Relaxed structures: SiSn

Shear strain was applied to SiSn between [100] and [001]. The strain is the decrease of the right angle between them, in hundredths of a radian. Only the atoms relaxed in the strained cells.

SiSn (P4122), relaxed in SG4 (VASP):
{"group": "P4_122", "cell": {"a": 5.98, "c": 5.921}, "sites": [["Si", "4a", 0, 0.2249, 0], ["Sn", "4b", 0.2265, 0.5, 0.25]]}

SiSn (P4122), relaxed in rVV10 (VASP):
{"group": "P4_122", "cell": {"a": 6.106, "c": 6.032}, "sites": [["Si", "4a", 0, 0.2248, 0], ["Sn", "4b", 0.2271, 0.5, 0.25]]}

SiSn (P4122), +1.8% shear strain between [100] and [001], relaxed in r2SCAN (VASP):
{"group": "P2", "cell": {"a": 5.961, "b": 6.015, "c": 6.015, "beta": 91.03}, "sites": [["Si", "1a", 0, 0.2257, 0], ["Si", "1c", 0.5, 0.7735, 0], ["Si", "2e", 0.2511, 0.999, 0.2261], ["Sn", "1b", 0, 0.775, 0.5], ["Sn", "1d", 0.5, 0.2308, 0.5], ["Sn", "2e", 0.2486, 0.4984, 0.772]]}

SiSn (P4122), +1.8% shear strain between [100] and [001], relaxed in PBEsol (GPAW):
{"group": "P2", "cell": {"a": 5.936, "b": 5.992, "c": 5.993, "beta": 91.03}, "sites": [["Si", "1a", 0, 0.2262, 0], ["Si", "1c", 0.5, 0.7738, 0], ["Si", "2e", 0.2509, 0.9988, 0.2261], ["Sn", "1b", 0, 0.7753, 0.5], ["Sn", "1d", 0.5, 0.2307, 0.5], ["Sn", "2e", 0.2486, 0.4983, 0.7722]]}

SiSn (P4122), +1.8% shear strain between [100] and [001], relaxed in SG4 (VASP):
{"group": "P2", "cell": {"a": 5.921, "b": 5.98, "c": 5.98, "beta": 91.03}, "sites": [["Si", "1a", 0, 0.2247, 0], ["Si", "1c", 0.5, 0.7745, 0], ["Si", "2e", 0.2513, 0.9987, 0.2249], ["Sn", "1b", 0, 0.777, 0.5], ["Sn", "1d", 0.5, 0.2299, 0.5], ["Sn", "2e", 0.248, 0.4983, 0.7733]]}

SiSn (P4122), +1.8% shear strain between [100] and [001], relaxed in HSE06 (VASP):
{"group": "P2", "cell": {"a": 5.95, "b": 6.005, "c": 6.005, "beta": 91.03}, "sites": [["Si", "1a", 0, 0.2265, 0], ["Si", "1c", 0.5, 0.7735, 0], ["Si", "2e", 0.2507, 0.999, 0.2265], ["Sn", "1b", 0, 0.7742, 0.5], ["Sn", "1d", 0.5, 0.2307, 0.5], ["Sn", "2e", 0.2489, 0.4985, 0.7718]]}

SiSn (P4122), +3.6% shear strain between [100] and [001], relaxed in r2SCAN (VASP):
{"group": "P2", "cell": {"a": 5.961, "b": 6.015, "c": 6.015, "beta": 92.06}, "sites": [["Si", "1a", 0, 0.2255, 0], ["Si", "1c", 0.5, 0.7735, 0], ["Si", "2e", 0.2521, 0.9979, 0.226], ["Sn", "1b", 0, 0.7781, 0.5], ["Sn", "1d", 0.5, 0.2335, 0.5], ["Sn", "2e", 0.2472, 0.4968, 0.7719]]}

SiSn (P4122), +3.6% shear strain between [100] and [001], relaxed in PBEsol (GPAW):
{"group": "P2", "cell": {"a": 5.936, "b": 5.992, "c": 5.993, "beta": 92.06}, "sites": [["Si", "1a", 0, 0.2258, 0], ["Si", "1c", 0.5, 0.7734, 0], ["Si", "2e", 0.2521, 0.9976, 0.2262], ["Sn", "1b", 0, 0.7786, 0.5], ["Sn", "1d", 0.5, 0.2339, 0.5], ["Sn", "2e", 0.2469, 0.4966, 0.772]]}

SiSn (P4122), +3.6% shear strain between [100] and [001], relaxed in SG4 (VASP):
{"group": "P2", "cell": {"a": 5.922, "b": 5.98, "c": 5.981, "beta": 92.06}, "sites": [["Si", "1a", 0, 0.2241, 0], ["Si", "1c", 0.5, 0.774, 0], ["Si", "2e", 0.2527, 0.9974, 0.225], ["Sn", "1b", 0, 0.7806, 0.5], ["Sn", "1d", 0.5, 0.2334, 0.5], ["Sn", "2e", 0.246, 0.4965, 0.7731]]}

SiSn (P4122), +3.6% shear strain between [100] and [001], relaxed in HSE06 (VASP):
{"group": "P2", "cell": {"a": 5.951, "b": 6.005, "c": 6.006, "beta": 92.06}, "sites": [["Si", "1a", 0, 0.2265, 0], ["Si", "1c", 0.5, 0.7735, 0], ["Si", "2e", 0.2514, 0.9981, 0.2267], ["Sn", "1b", 0, 0.7765, 0.5], ["Sn", "1d", 0.5, 0.2333, 0.5], ["Sn", "2e", 0.2478, 0.497, 0.7717]]}

SiSn (P4122), +5.4% shear strain between [100] and [001], relaxed in r2SCAN (VASP):
{"group": "P2", "cell": {"a": 5.963, "b": 6.015, "c": 6.017, "beta": 93.09}, "sites": [["Si", "1a", 0, 0.2257, 0], ["Si", "1c", 0.5, 0.7738, 0], ["Si", "2e", 0.2527, 0.9968, 0.2261], ["Sn", "1b", 0, 0.7807, 0.5], ["Sn", "1d", 0.5, 0.236, 0.5], ["Sn", "2e", 0.2462, 0.4951, 0.7718]]}

SiSn (P4122), +5.4% shear strain between [100] and [001], relaxed in PBEsol (GPAW):
{"group": "P2", "cell": {"a": 5.938, "b": 5.992, "c": 5.995, "beta": 93.09}, "sites": [["Si", "1a", 0, 0.2256, 0], ["Si", "1c", 0.5, 0.7732, 0], ["Si", "2e", 0.2533, 0.9964, 0.2262], ["Sn", "1b", 0, 0.7818, 0.5], ["Sn", "1d", 0.5, 0.2368, 0.5], ["Sn", "2e", 0.2454, 0.495, 0.7718]]}

SiSn (P4122), +5.4% shear strain between [100] and [001], relaxed in SG4 (VASP):
{"group": "P2", "cell": {"a": 5.923, "b": 5.98, "c": 5.982, "beta": 93.09}, "sites": [["Si", "1a", 0, 0.2235, 0], ["Si", "1c", 0.5, 0.7737, 0], ["Si", "2e", 0.2543, 0.9961, 0.225], ["Sn", "1b", 0, 0.7844, 0.5], ["Sn", "1d", 0.5, 0.2368, 0.5], ["Sn", "2e", 0.2442, 0.4947, 0.7729]]}

SiSn (P4122), +5.4% shear strain between [100] and [001], relaxed in rVV10 (VASP):
{"group": "P2", "cell": {"a": 6.034, "b": 6.106, "c": 6.108, "beta": 93.09}, "sites": [["Si", "1a", 0, 0.2248, 0], ["Si", "1c", 0.5, 0.7754, 0], ["Si", "2e", 0.2525, 0.9967, 0.2248], ["Sn", "1b", 0, 0.7815, 0.5], ["Sn", "1d", 0.5, 0.235, 0.5], ["Sn", "2e", 0.2465, 0.4949, 0.7725]]}

SiSn (P4122), +5.4% shear strain between [100] and [001], relaxed in HSE06 (VASP):
{"group": "P2", "cell": {"a": 5.952, "b": 6.005, "c": 6.007, "beta": 93.09}, "sites": [["Si", "1a", 0, 0.2246, 0], ["Si", "1c", 0.5, 0.7718, 0], ["Si", "2e", 0.2537, 0.9977, 0.2272], ["Sn", "1b", 0, 0.78, 0.5], ["Sn", "1d", 0.5, 0.2376, 0.5], ["Sn", "2e", 0.2453, 0.4954, 0.7718]]}
